Relaxed structures: SrScHfPt2

The outermost plane of Pt on both faces of a (100) film of SrScHfPt2 was replaced by Ni, Ir or Au. The film has 20 atoms in its cell. They relaxed, at the in-plane lattice that an earlier step gave it.

A (100) film of SrScHfPt2, about 9 Å thick, relaxed in PBEsol:
20
Lattice="11.0182 0 0 0 4.5447 0 0 0 19.8167" pbc="T T F"
Sc 2.564 0 6.473
Hf 8.375 0 6.576
Sr 5.569 2.272 6.638
Pt 1.251 2.272 6.749
Pt 9.67 2.272 6.703
Pt 4.162 0 8.613
Pt 6.883 0 8.701
Hf 2.772 2.272 8.769
Sc 8.318 2.272 8.836
Sr 0.017 0 8.851
Sc 2.809 0 10.981
Hf 8.281 0 11.048
Sr 5.526 2.272 10.966
Pt 1.374 2.272 11.116
Pt 9.671 2.272 11.204
Pt 4.161 0 13.114
Pt 6.761 0 13.068
Sr 0.059 0 13.179
Hf 2.866 2.272 13.241
Sc 8.073 2.272 13.344

A (100) film of SrScHfPt2, about 9 Å thick, with Ni for the outermost Pt, spin-polarized, relaxed in PBEsol:
20
Lattice="11.0182 0 0 0 4.5447 0 0 0 19.8711" pbc="T T F"
Sc 2.243 0 6.593
Hf 8.634 0 6.708
Sr 5.627 2.272 6.677
Ni 9.786 2.272 6.924
Ni 1.045 2.272 7.054
Pt 4.133 0 8.519
Pt 6.93 0 8.663
Hf 2.735 2.272 8.769
Sc 8.41 2.272 8.869
Sr 0.04 0 9.106
Sr 5.549 2.272 10.765
Sc 2.901 0 11.002
Hf 8.244 0 11.102
Pt 1.421 2.272 11.208
Pt 9.642 2.272 11.352
Ni 6.554 0 12.817
Ni 4.277 0 12.947
Sr 0.118 0 13.194
Hf 3.125 2.272 13.163
Sc 7.752 2.272 13.278

A (100) film of SrScHfPt2, about 9 Å thick, with Ir for the outermost Pt, relaxed in PBEsol:
20
Lattice="11.0182 0 0 0 4.5447 0 0 0 19.8711" pbc="T T F"
Sc 2.498 0 6.519
Hf 8.434 0 6.636
Sr 5.565 2.272 6.687
Ir 1.238 2.272 6.84
Ir 9.704 2.272 6.797
Pt 4.179 0 8.62
Pt 6.851 0 8.708
Hf 2.745 2.272 8.789
Sr 0.023 0 8.886
Sc 8.344 2.272 8.853
Sc 2.835 0 11.018
Sr 5.532 2.272 10.985
Hf 8.254 0 11.082
Pt 1.342 2.272 11.163
Pt 9.688 2.272 11.251
Ir 6.747 0 13.031
Ir 4.195 0 13.074
Sr 0.056 0 13.184
Hf 2.925 2.272 13.235
Sc 8.007 2.272 13.352

A (100) film of SrScHfPt2, about 9 Å thick, with Au for the outermost Pt, relaxed in PBEsol:
20
Lattice="11.0182 0 0 0 4.5447 0 0 0 19.8711" pbc="T T F"
Sc 2.684 0 6.499
Hf 8.256 0 6.551
Au 9.631 2.272 6.551
Au 1.251 2.272 6.67
Sr 5.561 2.272 6.65
Pt 4.153 0 8.662
Pt 6.919 0 8.734
Hf 2.79 2.272 8.825
Sr 0.019 0 8.874
Sc 8.318 2.272 8.855
Sc 2.809 0 11.016
Hf 8.299 0 11.046
Sr 5.528 2.272 10.997
Pt 1.41 2.272 11.137
Pt 9.662 2.272 11.209
Sr 0.052 0 13.221
Au 6.76 0 13.201
Au 4.122 0 13.32
Hf 2.747 2.272 13.32
Sc 8.193 2.272 13.372
